Monoclinic Mg5Al3 from first principles

The starting structure is that of Mg (I4/mmm), with 3/8 of the Mg replaced by Al in one ordered arrangement.

Method
The geometry is from LDA (VASP, 450 eV cutoff) under symmetry constraints. Values from the machine-learned potential PET-MAD-S 1.6 follow a separate relaxation.

Computing times, on virtual CPUs of a shared server
Method | k-points | One run
LDA (VASP) | 8×8×7 | 3.8 min on 1 CPU
LAK (VASP) | 8×8×7 | 18 min on 1 CPU
PET-MAD-S 1.6 | n/a | under 1 s on 1 CPU
One run is the wall time to compute the 8-atom cell from scratch, at fixed geometry with those k-points, plus any analysis of its bands, orbitals and charges, which differs between methods.

The relaxed crystal lies within 0.1 Å of the higher symmetry F222. In a test of crystals so near a higher symmetry, about one in twenty had stopped over 1 meV per atom short of its minimum. The density of states is a broadened average over interpolated bands, and can be 20% or more from the value at the Fermi level itself.

Structure
data_Mg5Al3
_symmetry_space_group_name_H-M 'C2'
_symmetry_Int_Tables_number 5
_cell_length_a 5.993
_cell_length_b 8.637
_cell_length_c 6.659
_cell_angle_alpha 90
_cell_angle_beta 115.99
_cell_angle_gamma 90
loop_
_atom_site_label
_atom_site_fract_x
_atom_site_fract_y
_atom_site_fract_z
Mg1 0.2467 0.0002 0.4921
Mg2 0.1284 0.2493 0.7624
Mg3 0 0.5014 0
Al1 0 0.9963 0
Al2 0.3798 0.2516 0.256

Properties
Property | Method and value
Formation energy (eV/atom) | LDA gives 0.023, PET-MAD-S 1.6 gives 0.034
Bulk modulus (GPa) | PET-MAD-S 1.6 gives 51
Density of states within 0.4 eV of E_F (states/eV per atom) | LDA gives 0.43

Stability
At 0 K, PET-MAD-S 1.6 finds no imaginary vibration in a supercell of 64 atoms. In LDA it is unstable against its elements.